Ni2V2Ta2O9 (P-3c1)

The starting structure is that of Mg2Mn2Ta2O9 (P-3c1), with Mn replaced by V, and Mg replaced by Ni.

Method
VASP relaxed the atoms and the lattice in PBE+U, with PBE PAW potentials (O, V_pv, Ni_pv, Ta_pv), a 520 eV cutoff, Gaussian smearing of 0.05 eV, U = 3.25 eV on V d, U = 6.2 eV on Ni d and 5×5×2 k-points along the computed cell's own vectors. r2SCAN was run once at that geometry, with no U, from the same starting spins. The spins are collinear and spin–orbit coupling is left out, so no moment has an orbital part. An atom's moment is the part within a sphere round it, so the atoms' moments needn't add up to the cell's. In a test, such moments on V to Ni lay typically 0.2 to 0.4 μB from measured ordered moments. In a test, a search of spin orders like the one below ended with antiparallel spins for three in four known antiferromagnets, and with parallel ones for seven in eight ferromagnets.

Computing times, on virtual CPUs of a shared Intel Xeon server
Method | k-points | Work | Runs | Total CPU time
PBE+U (VASP) | 5×5×2 | 1 cell of 30 atoms, relaxed | 6 | 6 h
r2SCAN (VASP) | 5×5×2 | 1 cell of 30 atoms, fixed geometry | 1 | 80 min
A total includes any relaxation, mostly from another method's geometry, and further runs for band edges, spin states, other properties or references, whose cells and meshes can differ.

The PBE+U formation energy is against the pure elements, each relaxed by the same method but with no U on V or Ni. It includes the fitted corrections of Wang et al. (2021) that the Materials Project uses: −0.687 eV for each O, −1.700 eV for each V and −2.541 eV for each Ni. In a test on known compounds, such values lay typically 0.05 eV per atom from measured enthalpies, and over 0.18 in one case of ten. It doesn't show whether the crystal is stable against other compounds.

Results
Property | Method and value
Net spin moment of the 30-atom cell | PBE+U gives 0.00 μB, r2SCAN gives 0.00 μB
Formation energy | PBE+U gives −2.485 eV/atom
Volume | PBE+U gives 11.37 Å³ per atom

In PBE+U the state given has antiparallel spins that cancel, and a gap at the computed k-points. Its spins started with sizes of 3 μB on V and 3 μB on Ni. The crystal was first relaxed from a start with parallel spins, and two other patterns of signs were then tried at that geometry. The lower lay 79 meV per atom of Ni or V below the first state, so it was relaxed in its turn and is the one given. The first had parallel spins, with a net moment of 20.00 μB for this cell. An order that wasn't tried may lie lower. The relaxation kept the symmetry of the atoms and their starting spins. Any distortions of under 0.02 Å were then averaged out.

Structure
The crystal is trigonal (P-3c1). Its 30-atom cell in JSON:
{"lattice_angstrom": [[5.2114, 0.0, 0.0], [-2.6057, 4.5132, 0.0], [0.0, 0.0, 14.5081]], "species": ["O", "O", "O", "O", "O", "O", "O", "O", "O", "O", "O", "O", "O", "O", "O", "O", "O", "O", "V", "V", "V", "V", "Ni", "Ni", "Ni", "Ni", "Ta", "Ta", "Ta", "Ta"], "fractional": [[0.2899, 0.0, 0.75], [0.7101, 0.0, 0.25], [0.0, 0.2899, 0.75], [0.0, 0.7101, 0.25], [0.7101, 0.7101, 0.75], [0.2899, 0.2899, 0.25], [0.3427, 0.3148, 0.5873], [0.6573, 0.6852, 0.4127], [0.6852, 0.0278, 0.5873], [0.3148, 0.3427, 0.9127], [0.3148, 0.9722, 0.4127], [0.6852, 0.6573, 0.0873], [0.9722, 0.6573, 0.5873], [0.0278, 0.6852, 0.9127], [0.0278, 0.3427, 0.4127], [0.9722, 0.3148, 0.0873], [0.6573, 0.9722, 0.9127], [0.3427, 0.0278, 0.0873], [0.3333, 0.6667, 0.5106], [0.6667, 0.3333, 0.4894], [0.6667, 0.3333, 0.9894], [0.3333, 0.6667, 0.0106], [0.3333, 0.6667, 0.8109], [0.6667, 0.3333, 0.1891], [0.6667, 0.3333, 0.6891], [0.3333, 0.6667, 0.3109], [0.0, 0.0, 0.646], [0.0, 0.0, 0.354], [0.0, 0.0, 0.854], [0.0, 0.0, 0.146]]}

Spin moments in μB, in the same order of atoms:
PBE+U: 0.00 0.00 0.00 0.00 0.00 0.00 −0.02 0.02 −0.02 0.02 0.02 −0.02 −0.02 0.02 0.02 −0.02 0.02 −0.02 2.62 −2.62 −2.62 2.62 1.78 −1.78 −1.78 1.78 0.01 −0.01 −0.01 0.01
r2SCAN: 0.00 0.00 0.00 0.00 0.00 0.00 −0.04 0.04 −0.04 0.04 0.04 −0.04 −0.04 0.04 0.04 −0.04 0.04 −0.04 2.48 −2.48 −2.48 2.48 1.63 −1.63 −1.63 1.63 0.02 −0.02 −0.02 0.02